Crystal record: HfFeIrGa (F-43m)

The starting structure is a calculated one from the Open Quantum Materials Database.

Structure relaxed by r2SCAN in our DFT code. Also run on that structure: the hybrid HSE06 (our DFT code). Relaxed separately: PBEsol (our DFT code) and the machine-learned potential PET-OMat-S.

Computing times, on virtual CPUs of a shared AMD EPYC server
Method | k-points | One run
r2SCAN (our DFT code) | 10×10×10 | 33 s on 1 CPU
r2SCAN (VASP) | 10×10×10 | not given
PBEsol (our DFT code) | 10×10×10 | 20 s on 1 CPU
r2SCAN (our DFT code, second run) | 10×10×10 | 20 s on 1 CPU
MS0 (VASP) | 10×10×10 | not given
r2SCAN+SOC (VASP) | 10×10×10 | not given
HSE03 (our DFT code) | 6×6×6 | 27 s on 2 CPUs
HSE06 (our DFT code) | 6×6×6 | 30 s on 2 CPUs
PET-OMat-S | n/a | under 1 s on 1 CPU
PBEsol+DMFT (w2dynamics) | 10×10×10 | not given
One run is the wall time to compute the 4-atom cell from scratch, at fixed geometry with those k-points, plus any analysis of its bands, orbitals and charges, which differs between methods. DMFT's k-points and times are for primitive cells, which can have fewer atoms, and one run covers its bands and all the iterations of its loop.

The properties listed below are for a state with no moment on Fe. Spin-orbit coupling is left out of the properties listed below, though the crystal holds Ir. The density of states is a broadened average over interpolated bands, and can be 20% or more from the value at the Fermi level itself.

The crystal is cubic, F-43m (No. 216), with a = 6.149 Å. Its sites are Fe 4c (1/4, 1/4, 1/4); Ga 4b (0, 0, 1/2); Hf 4a (0, 0, 0); Ir 4d (1/4, 1/4, 3/4).

Property | Method and value
Band gap (eV) | r2SCAN gives 0.13, HSE06 gives 1.11, PBEsol gives 0.00
Formation energy (eV/atom) | r2SCAN gives −0.533, PBEsol gives −0.591, PET-OMat-S gives −0.569
Volume per atom (Å³) | r2SCAN gives 14.53, PBEsol gives 14.32, PET-OMat-S gives 14.82
Bulk modulus (GPa) | PBEsol gives 220, PET-OMat-S gives 190
Density of states at E_F (states/eV per atom) | PBEsol gives 0.15
Shear modulus (GPa) | PBEsol gives 101, PET-OMat-S gives 88
Debye temperature from elasticity (K) | PBEsol gives 364, PET-OMat-S gives 340
Highest phonon at Γ (cm⁻¹) | PBEsol gives 224, PET-OMat-S gives 208

The r2SCAN gap is so narrow that the bands may be crossed or inverted. In VASP, r2SCAN gives a formation energy of −0.577 eV/atom. Dynamical mean-field theory (PBEsol+DMFT in w2dynamics; U = 6.6 eV and J = 0.82 eV on Fe d) describes the paramagnet at 600 K. Such results depend on U and J. The paramagnet is a Fermi liquid. It has a mass enhancement of 1.4 and no large unscreened d moment.

At 0 K, PBEsol finds no imaginary vibration at the zone centre.